Relaxed structures: InSe

In InSe, one Se atom in 16 was replaced by B, Ti or W. All runs used one cell of 32 atoms, in which the atoms and the lattice relaxed.

B substituting for Se in InSe (P63/mmc), 1 in 16, spin-polarized, relaxed in r2SCAN+rVV10:
{"group": "P3m1", "cell": {"a": 8.03, "c": 16.818}, "sites": [["B", "1a", 0, 0, 0.6366], ["In", "1a", 0, 0, 0.1659], ["In", "1a", 0, 0, 0.3311], ["In", "1c", "2/3", "1/3", 0.6645], ["In", "1c", "2/3", "1/3", 0.8297], ["In", "3d", 0.0006, 0.5003, 0.334], ["In", "3d", 0.0007, 0.5003, 0.1682], ["In", "3d", 0.1607, 0.3215, 0.6606], ["In", "3d", 0.1669, 0.3337, 0.8291], ["Se", "1a", 0, 0, 0.9055], ["Se", "1c", "2/3", "1/3", 0.0932], ["Se", "1c", "2/3", "1/3", 0.4085], ["Se", "3d", 0.0012, 0.5006, 0.5901], ["Se", "3d", 0.1651, 0.3303, 0.4089], ["Se", "3d", 0.1673, 0.3347, 0.0921], ["Se", "3d", 0.5004, 0.0008, 0.9053]]}

B substituting for Se in InSe (P63/mmc), 1 in 16, spin-polarized, relaxed in rVV10:
{"group": "P3m1", "cell": {"a": 8.222, "c": 16.755}, "sites": [["B", "1a", 0, 0, 0.6323], ["In", "1a", 0, 0, 0.1642], ["In", "1a", 0, 0, 0.3331], ["In", "1c", "2/3", "1/3", 0.6641], ["In", "1c", "2/3", "1/3", 0.8327], ["In", "3d", 0.0005, 0.5002, 0.3358], ["In", "3d", 0.0006, 0.5003, 0.1664], ["In", "3d", 0.1575, 0.3149, 0.6572], ["In", "3d", 0.1659, 0.3319, 0.8301], ["Se", "1a", 0, 0, 0.9097], ["Se", "1c", "2/3", "1/3", 0.09], ["Se", "1c", "2/3", "1/3", 0.4115], ["Se", "3d", 0.0004, 0.5002, 0.908], ["Se", "3d", 0.0012, 0.5006, 0.589], ["Se", "3d", 0.1652, 0.3303, 0.4121], ["Se", "3d", 0.1673, 0.3346, 0.0891]]}

Ti substituting for Se in InSe (P63/mmc), 1 in 16, relaxed in r2SCAN+rVV10:
{"group": "P3m1", "cell": {"a": 8.044, "c": 16.299}, "sites": [["In", "1a", 0, 0, 0.1527], ["In", "1a", 0, 0, 0.3219], ["In", "1c", "2/3", "1/3", 0.6642], ["In", "1c", "2/3", "1/3", 0.833], ["In", "3d", 0.0026, 0.5013, 0.1756], ["In", "3d", 0.1416, 0.2833, 0.6555], ["In", "3d", 0.1628, 0.3256, 0.8274], ["In", "3d", 0.5033, 0.0065, 0.3485], ["Se", "1a", 0, 0, 0.914], ["Se", "1c", "2/3", "1/3", 0.1003], ["Se", "1c", "2/3", "1/3", 0.4273], ["Se", "3d", 0.0039, 0.502, 0.9065], ["Se", "3d", 0.0039, 0.502, 0.593], ["Se", "3d", 0.1546, 0.3091, 0.421], ["Se", "3d", 0.173, 0.3459, 0.0929], ["Ti", "1a", 0, 0, 0.5256]]}

Ti substituting for Se in InSe (P63/mmc), 1 in 16, relaxed in rVV10:
{"group": "P3m1", "cell": {"a": 8.255, "c": 16.325}, "sites": [["In", "1a", 0, 0, 0.1449], ["In", "1a", 0, 0, 0.3179], ["In", "1c", "2/3", "1/3", 0.6643], ["In", "1c", "2/3", "1/3", 0.8359], ["In", "3d", 0.0019, 0.5009, 0.1735], ["In", "3d", 0.1409, 0.2818, 0.6546], ["In", "3d", 0.1632, 0.3264, 0.8299], ["In", "3d", 0.5035, 0.0069, 0.3502], ["Se", "1a", 0, 0, 0.9175], ["Se", "1c", "2/3", "1/3", 0.0969], ["Se", "1c", "2/3", "1/3", 0.4297], ["Se", "3d", 0.0033, 0.5017, 0.9103], ["Se", "3d", 0.004, 0.502, 0.5934], ["Se", "3d", 0.1519, 0.3038, 0.4225], ["Se", "3d", 0.1739, 0.3478, 0.0892], ["Ti", "1a", 0, 0, 0.5223]]}

W substituting for Se in InSe (P63/mmc), 1 in 16, spin-polarized, relaxed in r2SCAN+rVV10:
{"group": "P3m1", "cell": {"a": 8.045, "c": 16.231}, "sites": [["In", "1a", 0, 0, 0.1536], ["In", "1a", 0, 0, 0.3235], ["In", "1c", "2/3", "1/3", 0.6634], ["In", "1c", "2/3", "1/3", 0.8323], ["In", "3d", 0.0024, 0.5012, 0.177], ["In", "3d", 0.1425, 0.285, 0.6526], ["In", "3d", 0.1619, 0.3238, 0.8252], ["In", "3d", 0.5017, 0.0034, 0.3508], ["Se", "1a", 0, 0, 0.913], ["Se", "1c", "2/3", "1/3", 0.1008], ["Se", "1c", "2/3", "1/3", 0.4268], ["Se", "3d", 0.0033, 0.5017, 0.5918], ["Se", "3d", 0.0055, 0.5027, 0.9043], ["Se", "3d", 0.1526, 0.3052, 0.425], ["Se", "3d", 0.1732, 0.3464, 0.0936], ["W", "1a", 0, 0, 0.5259]]}

W substituting for Se in InSe (P63/mmc), 1 in 16, spin-polarized, relaxed in rVV10:
{"group": "P3m1", "cell": {"a": 8.261, "c": 16.28}, "sites": [["In", "1a", 0, 0, 0.145], ["In", "1a", 0, 0, 0.3192], ["In", "1c", "2/3", "1/3", 0.6638], ["In", "1c", "2/3", "1/3", 0.8353], ["In", "3d", 0.0019, 0.501, 0.1743], ["In", "3d", 0.1421, 0.2843, 0.6523], ["In", "3d", 0.1624, 0.3249, 0.8279], ["In", "3d", 0.5011, 0.0022, 0.3519], ["Se", "1a", 0, 0, 0.9161], ["Se", "1c", "2/3", "1/3", 0.0973], ["Se", "1c", "2/3", "1/3", 0.4272], ["Se", "3d", 0.0033, 0.5017, 0.5929], ["Se", "3d", 0.0047, 0.5024, 0.9079], ["Se", "3d", 0.1493, 0.2985, 0.4273], ["Se", "3d", 0.1743, 0.3486, 0.0894], ["W", "1a", 0, 0, 0.5242]]}
